Relaxed structures: ReSTe

In ReSTe, every Re atom was replaced by Mn, Nb, Ta or W. Each began in the structure of ReSTe, and the atoms and the lattice relaxed within its symmetry.

NbSTe (P-6m2), relaxed in rev-vdW-DF2 (VASP):
{"group": "P-6m2", "cell": {"a": 3.438, "c": 13.18}, "sites": [["Nb", "1b", 0, 0, 0.5], ["Nb", "1c", "1/3", "2/3", 0], ["S", "2g", 0, 0, 0.116], ["Te", "2h", "1/3", "2/3", 0.3504]]}

TaSTe (P-6m2), relaxed in rev-vdW-DF2 (VASP):
{"group": "P-6m2", "cell": {"a": 3.418, "c": 13.317}, "sites": [["S", "2g", 0, 0, 0.1153], ["Ta", "1b", 0, 0, 0.5], ["Ta", "1c", "1/3", "2/3", 0], ["Te", "2h", "1/3", "2/3", 0.3508]]}

MnSTe (P-6m2), held on the lattice of ReSTe, spin-polarized, relaxed in rev-vdW-DF2 (VASP):
{"group": "P-6m2", "cell": {"a": 3.349, "c": 13.02}, "sites": [["Mn", "1b", 0, 0, 0.5], ["Mn", "1c", "1/3", "2/3", 0], ["S", "2g", 0, 0, 0.1037], ["Te", "2h", "1/3", "2/3", 0.3677]]}
